Computed properties of SrMn2Bi2 (P-3m1)

SrMn2Bi2 was derived from CaMn2Bi2 (P-3m1) by replacing Ca by Sr.

How was it computed?
We optimised the atoms and lattice with plane-wave r2SCAN in our DFT code, keeping the symmetry. For comparison we relaxed it with the hybrid HSE06 (our DFT code) and PBEsol (our DFT code).

Computing times, on virtual CPUs of a shared AMD EPYC server
Method | k-points | One run
r2SCAN (our DFT code) | 9×9×5 | 94 s on 1 CPU
r2SCAN (VASP) | 9×9×5 | not given
PBEsol (our DFT code) | 9×9×5 | 43 s on 1 CPU
r2SCAN+SOC (VASP) | 9×9×5 | not given
SCAN (VASP) | 9×9×5 | not given
HSE06 (our DFT code) | 7×7×4 | 47 s on 6 CPUs
HISS (our DFT code) | 7×7×4 | 39 s on 6 CPUs
PBEsol+DMFT (w2dynamics) | 8×8×4 | not given
One run is the wall time to compute the 5-atom cell from scratch, at fixed geometry with those k-points, plus any analysis of its bands, orbitals and charges, which differs between methods. DMFT's k-points and times are for primitive cells, which can have fewer atoms, and one run covers its bands and all the iterations of its loop.

r2SCAN tends to overstate a metal's moments. The formation energy's elemental references include antiferromagnetic fcc Mn. HSE06 tends to make a metal's bands too wide and its moments too large, so a GGA is often nearer to measurement. Bulk SrMn2Bi2 was computed with parallel spins. At its relaxed geometry under PBEsol, the lower of two antiparallel starts ends about 275 meV per magnetic atom lower, so the moment, gap and stability given are not the ground state's.

Where are the atoms?
The crystal is trigonal (P-3m1). Its primitive cell in extended XYZ format, in Å:
5
Lattice="4.7426 0 0 -2.3713 4.1072 0 0 0 7.9469" pbc="T T T"
Sr 0 0 0
Mn 0 2.738 2.988
Mn 2.371 1.369 4.959
Bi 0 2.738 5.887
Bi 2.371 1.369 2.06

What does the calculation predict?
Formation energy (eV/atom): r2SCAN gives −0.401, HSE06 gives −0.491, PBEsol gives 0.100
Spin moment per atom (μB): r2SCAN gives 1.98, HSE06 gives 2.00, PBEsol gives 1.74
Volume per atom (Å³): r2SCAN gives 30.96, HSE06 gives 31.41, PBEsol gives 28.44
Bulk modulus (GPa): HSE06 gives 38, PBEsol gives 27

It has no band gap in r2SCAN, and the states at the Fermi level are mainly Mn d. It has none in HSE06 either. r2SCAN-L in the program VASP has no result, as it failed a test of convergence. Dynamical mean-field theory (PBEsol+DMFT in w2dynamics; U = 6 eV and J = 0.76 eV on Mn d) describes the paramagnet at 600 K. Such results depend on U and J. The paramagnet is a bad metal with frozen moments, and no quasiparticles at the Fermi level. It has unscreened d moments of up to 4.0 μB.

What is known of its stability?
At 0 K, r2SCAN finds no imaginary vibration at the zone centre, though the machine-learned potential SevenNet-0 finds almost no stiffness against one strain.